Relaxed structures: Ti4GaC2Bi

One point defect at a time was put into Ti4GaC2Bi: Ga-on-C antisite; Ga vacancy; Bi vacancy. The perfect cell has 32 atoms. Its lattice was held, and the atoms relaxed.

A neutral Ga-on-C antisite in Ti4GaC2Bi (P-6m2), 32-atom cell, relaxed in PBE (Quantum ESPRESSO):
{"group": "P3m1", "cell": {"a": 6.372, "c": 13.61}, "sites": [["Bi", "1b", "1/3", "2/3", 0.9889], ["Bi", "3d", 0.3339, 0.167, 0.9993], ["C", "1a", 0, 0, 0.7407], ["C", "3d", 0.5, 0.0001, 0.2585], ["C", "3d", 0.5002, 0.0003, 0.7426], ["Ga", "1a", 0, 0, 0.2565], ["Ga", "1c", "2/3", "1/3", 0.5093], ["Ga", "3d", 0.1687, 0.3375, 0.5013], ["Ti", "1b", "1/3", "2/3", 0.3407], ["Ti", "1b", "1/3", "2/3", 0.6619], ["Ti", "1c", "2/3", "1/3", 0.1784], ["Ti", "1c", "2/3", "1/3", 0.823], ["Ti", "3d", 0.1651, 0.3302, 0.8214], ["Ti", "3d", 0.186, 0.372, 0.1684], ["Ti", "3d", 0.3334, 0.1667, 0.6602], ["Ti", "3d", 0.3674, 0.1837, 0.3484]]}

A neutral Ga vacancy in Ti4GaC2Bi (P-6m2), 32-atom cell, relaxed in PBE (Quantum ESPRESSO):
{"group": "P-6m2", "cell": {"a": 6.372, "c": 13.61}, "sites": [["Bi", "1c", "1/3", "2/3", 0], ["Bi", "3j", 0.3345, 0.1672, 0], ["C", "2g", 0, 0, 0.2585], ["C", "6n", 0.0011, 0.5006, 0.2612], ["Ga", "3k", 0.1591, 0.3183, 0.5], ["Ti", "2h", "1/3", "2/3", 0.3431], ["Ti", "2i", "2/3", "1/3", 0.182], ["Ti", "6n", 0.1677, 0.3354, 0.18], ["Ti", "6n", 0.3267, 0.1634, 0.3404]]}

A neutral Bi vacancy in Ti4GaC2Bi (P-6m2), 32-atom cell, relaxed in PBE (Quantum ESPRESSO):
{"group": "P-6", "cell": {"a": 6.372, "c": 13.61}, "sites": [["Bi", "3k", 0.0131, 0.3831, 0.5], ["C", "2i", "2/3", "1/3", 0.2417], ["C", "6l", 0.1644, 0.3347, 0.2408], ["Ga", "1c", "1/3", "2/3", 0], ["Ga", "3j", 0.3317, 0.1597, 0], ["Ti", "2g", 0, 0, 0.1592], ["Ti", "2h", "1/3", "2/3", 0.3236], ["Ti", "6l", 0.0016, 0.5017, 0.1589], ["Ti", "6l", 0.3321, 0.1718, 0.3195]]}
